Monoclinic PtMoSe2Te2 from first principles

The starting structure is that of PtSe2 (P-3m1), with half of the Pt replaced by Mo and half of the Se replaced by Te in one ordered arrangement.

How was it computed?
The geometry is from r2SCAN+rVV10 (VASP, 450 eV cutoff) under symmetry constraints. Single-point runs followed with LDA (Quantum ESPRESSO). Values from rev-vdW-DF2 (VASP) follow a separate relaxation.

Computing times, on virtual CPUs of a shared Intel Xeon server
Method | k-points | One run
r2SCAN+rVV10 (VASP) | 7×11×6 | not given
rev-vdW-DF2 (VASP) | 7×11×6 | not given
LDA (Quantum ESPRESSO) | 7×11×6 | 3.3 min on 4 CPUs
TPSS (VASP) | 7×11×6 | not given
One run is the wall time to compute the 6-atom cell from scratch, at fixed geometry with those k-points, plus any analysis of its bands, orbitals and charges, which differs between methods.

A machine-learned potential finds that this structure, once disturbed, distorts and gains at least 42 meV per atom. The density of states is a broadened average over interpolated bands, and can be 20% or more from the value at the Fermi level itself.

Where are the atoms?
Monoclinic, Pm (No. 6), with a = 5.846 Å, b = 3.640 Å, c = 6.784 Å, β = 93.3°
Se 1a (0.774, 0, 0.663), 1b (0.743, 1/2, 0.168)
Mo 1a (0.963, 0, 0.000)
Te 1b (0.257, 1/2, 0.839), 1a (0.260, 0, 0.332)
Pt 1b (0.003, 1/2, 0.498)

What does the calculation predict?
Method | Formation energy (eV/atom) | Volume per atom (Å³) | Density of states at E_F (states/eV per atom)
r2SCAN+rVV10 | −0.239 | 24.02 | 0.60
rev-vdW-DF2 | −0.186 | 23.56 | 0.68
LDA | n/a | n/a | 0.69

It has no band gap in r2SCAN+rVV10.